Relaxed structures: Ti3NbC2N2

In Ti3NbC2N2, one C atom in 8 (next to 6 Ti) was replaced by Si, P or S. All runs used one cell of 32 atoms, in which the atoms and the lattice relaxed.

Si substituting for C (next to 6 Ti) in Ti3NbC2N2 (R3m), 1 in 8, relaxed in r2SCAN:
{"group": "R3m", "cell": {"a": 6.187, "c": 30.319}, "sites": [["C", "3a", 0, 0, 0.6259], ["C", "9b", 0.1667, 0.3335, 0.2065], ["C", "9b", 0.1674, 0.3348, 0.9583], ["N", "3a", 0, 0, 0.1226], ["N", "3a", 0, 0, 0.378], ["N", "9b", 0.0038, 0.5019, 0.1231], ["N", "9b", 0.1668, 0.3337, 0.7117], ["Nb", "3a", 0, 0, 0.0006], ["Nb", "9b", 0.1676, 0.3351, 0.334], ["Si", "3a", 0, 0, 0.8744], ["Ti", "3a", 0, 0, 0.2492], ["Ti", "3a", 0, 0, 0.5009], ["Ti", "3a", 0, 0, 0.7498], ["Ti", "9b", 0.0009, 0.5004, 0.7505], ["Ti", "9b", 0.02, 0.51, 0.2523], ["Ti", "9b", 0.1772, 0.3543, 0.8297]]}

Si substituting for C (next to 6 Ti) in Ti3NbC2N2 (R3m), 1 in 8, relaxed in PBEsol:
{"group": "R3m", "cell": {"a": 6.141, "c": 30.09}, "sites": [["C", "3a", 0, 0, 0.3739], ["C", "9b", 0, 0.5, 0.1266], ["C", "9b", 0.001, 0.5005, 0.3753], ["N", "3a", 0, 0, 0.6219], ["N", "3a", 0, 0, 0.8776], ["N", "9b", 0.1668, 0.3337, 0.9551], ["N", "9b", 0.1684, 0.3367, 0.2099], ["Nb", "3a", 0, 0, 0.9989], ["Nb", "9b", 0.1667, 0.3335, 0.3325], ["Si", "3a", 0, 0, 0.1256], ["Ti", "3a", 0, 0, 0.2501], ["Ti", "3a", 0, 0, 0.4994], ["Ti", "3a", 0, 0, 0.7511], ["Ti", "9b", 0.0213, 0.5106, 0.5041], ["Ti", "9b", 0.1668, 0.3337, 0.5827], ["Ti", "9b", 0.177, 0.354, 0.0809]]}

Si substituting for C (next to 6 Ti) in Ti3NbC2N2 (R3m), 1 in 8, relaxed in HSE06:
{"group": "R3m", "cell": {"a": 6.152, "c": 30.12}, "sites": [["C", "3a", 0, 0, 0.6254], ["C", "9b", 0.1668, 0.3337, 0.2065], ["C", "9b", 0.1675, 0.3349, 0.9582], ["N", "3a", 0, 0, 0.1228], ["N", "3a", 0, 0, 0.3781], ["N", "9b", 0.0044, 0.5022, 0.123], ["N", "9b", 0.1676, 0.3352, 0.7119], ["Nb", "3a", 0, 0, 0.0005], ["Nb", "9b", 0.1694, 0.3388, 0.3343], ["Si", "3a", 0, 0, 0.8744], ["Ti", "3a", 0, 0, 0.2499], ["Ti", "3a", 0, 0, 0.501], ["Ti", "3a", 0, 0, 0.749], ["Ti", "9b", 0.0026, 0.5013, 0.7503], ["Ti", "9b", 0.0203, 0.5102, 0.2523], ["Ti", "9b", 0.1771, 0.3543, 0.8297]]}

P substituting for C (next to 6 Ti) in Ti3NbC2N2 (R3m), 1 in 8, relaxed in r2SCAN:
{"group": "R3m", "cell": {"a": 6.18, "c": 30.286}, "sites": [["C", "3a", 0, 0, 0.3746], ["C", "9b", 0.0002, 0.5001, 0.1268], ["C", "9b", 0.0013, 0.5006, 0.3751], ["N", "3a", 0, 0, 0.622], ["N", "3a", 0, 0, 0.8772], ["N", "9b", 0.0004, 0.5002, 0.6216], ["N", "9b", 0.1681, 0.3361, 0.2101], ["Nb", "3a", 0, 0, 0.9996], ["Nb", "9b", 0.0038, 0.5019, 0.9996], ["P", "3a", 0, 0, 0.1262], ["Ti", "3a", 0, 0, 0.2498], ["Ti", "3a", 0, 0, 0.4995], ["Ti", "3a", 0, 0, 0.7507], ["Ti", "9b", 0.0217, 0.5109, 0.5033], ["Ti", "9b", 0.1683, 0.3366, 0.5824], ["Ti", "9b", 0.1757, 0.3514, 0.0812]]}

P substituting for C (next to 6 Ti) in Ti3NbC2N2 (R3m), 1 in 8, relaxed in PBEsol:
{"group": "R3m", "cell": {"a": 6.135, "c": 30.052}, "sites": [["C", "3a", 0, 0, 0.6255], ["C", "9b", 0.1667, 0.3334, 0.2067], ["C", "9b", 0.1672, 0.3344, 0.958], ["N", "3a", 0, 0, 0.1228], ["N", "3a", 0, 0, 0.3781], ["N", "9b", 0.0002, 0.5001, 0.3782], ["N", "9b", 0.0026, 0.5013, 0.1235], ["Nb", "3a", 0, 0, 0.0008], ["Nb", "9b", 0.1679, 0.3357, 0.334], ["P", "3a", 0, 0, 0.8739], ["Ti", "3a", 0, 0, 0.2491], ["Ti", "3a", 0, 0, 0.5001], ["Ti", "3a", 0, 0, 0.7503], ["Ti", "9b", 0.0034, 0.5017, 0.7509], ["Ti", "9b", 0.0182, 0.5091, 0.2521], ["Ti", "9b", 0.1773, 0.3546, 0.8297]]}

P substituting for C (next to 6 Ti) in Ti3NbC2N2 (R3m), 1 in 8, relaxed in HSE06:
{"group": "R3m", "cell": {"a": 6.143, "c": 30.099}, "sites": [["C", "3a", 0, 0, 0.3749], ["C", "9b", 0.0004, 0.5002, 0.1268], ["C", "9b", 0.0012, 0.5006, 0.3753], ["N", "3a", 0, 0, 0.6219], ["N", "3a", 0, 0, 0.877], ["N", "9b", 0.001, 0.5005, 0.6215], ["N", "9b", 0.1681, 0.3362, 0.2102], ["Nb", "3a", 0, 0, 0.9995], ["Nb", "9b", 0.0056, 0.5028, 0.9994], ["P", "3a", 0, 0, 0.1262], ["Ti", "3a", 0, 0, 0.2506], ["Ti", "3a", 0, 0, 0.4992], ["Ti", "3a", 0, 0, 0.7503], ["Ti", "9b", 0.0219, 0.5109, 0.5034], ["Ti", "9b", 0.1691, 0.3382, 0.5825], ["Ti", "9b", 0.1756, 0.3513, 0.0811]]}

S substituting for C (next to 6 Ti) in Ti3NbC2N2 (R3m), 1 in 8, relaxed in r2SCAN:
{"group": "R3m", "cell": {"a": 6.176, "c": 30.274}, "sites": [["C", "3a", 0, 0, 0.3746], ["C", "9b", 0.0005, 0.5003, 0.1267], ["C", "9b", 0.0005, 0.5003, 0.3754], ["N", "3a", 0, 0, 0.622], ["N", "3a", 0, 0, 0.8776], ["N", "9b", 0.1669, 0.3338, 0.9551], ["N", "9b", 0.1672, 0.3344, 0.2098], ["Nb", "3a", 0, 0, 0.9998], ["Nb", "9b", 0.0029, 0.5014, 0.9999], ["S", "3a", 0, 0, 0.1269], ["Ti", "3a", 0, 0, 0.2493], ["Ti", "3a", 0, 0, 0.4992], ["Ti", "3a", 0, 0, 0.751], ["Ti", "9b", 0.027, 0.5135, 0.5037], ["Ti", "9b", 0.169, 0.338, 0.5819], ["Ti", "9b", 0.1765, 0.353, 0.0808]]}

S substituting for C (next to 6 Ti) in Ti3NbC2N2 (R3m), 1 in 8, relaxed in PBEsol:
{"group": "R3m", "cell": {"a": 6.13, "c": 30.044}, "sites": [["C", "3a", 0, 0, 0.3746], ["C", "9b", 0.0003, 0.5001, 0.1265], ["C", "9b", 0.0005, 0.5002, 0.3756], ["N", "3a", 0, 0, 0.6219], ["N", "3a", 0, 0, 0.8775], ["N", "9b", 0.167, 0.334, 0.9552], ["N", "9b", 0.1672, 0.3345, 0.2096], ["Nb", "3a", 0, 0, 0.9994], ["Nb", "9b", 0.0025, 0.5013, 0.9997], ["S", "3a", 0, 0, 0.1267], ["Ti", "3a", 0, 0, 0.2492], ["Ti", "3a", 0, 0, 0.4997], ["Ti", "3a", 0, 0, 0.7511], ["Ti", "9b", 0.0256, 0.5128, 0.5039], ["Ti", "9b", 0.1691, 0.3382, 0.5819], ["Ti", "9b", 0.1763, 0.3527, 0.081]]}

S substituting for C (next to 6 Ti) in Ti3NbC2N2 (R3m), 1 in 8, relaxed in HSE06:
{"group": "R3m", "cell": {"a": 6.137, "c": 30.102}, "sites": [["C", "3a", 0, 0, 0.6252], ["C", "9b", 0.1669, 0.3339, 0.9577], ["C", "9b", 0.1672, 0.3344, 0.2067], ["N", "3a", 0, 0, 0.1224], ["N", "3a", 0, 0, 0.378], ["N", "9b", 0.0007, 0.5004, 0.1234], ["N", "9b", 0.001, 0.5005, 0.3784], ["Nb", "3a", 0, 0, 0.0004], ["Nb", "9b", 0.1685, 0.3369, 0.3335], ["S", "3a", 0, 0, 0.873], ["Ti", "3a", 0, 0, 0.2493], ["Ti", "3a", 0, 0, 0.5011], ["Ti", "3a", 0, 0, 0.7501], ["Ti", "9b", 0.0075, 0.5037, 0.7516], ["Ti", "9b", 0.019, 0.5095, 0.2527], ["Ti", "9b", 0.1806, 0.3613, 0.8295]]}
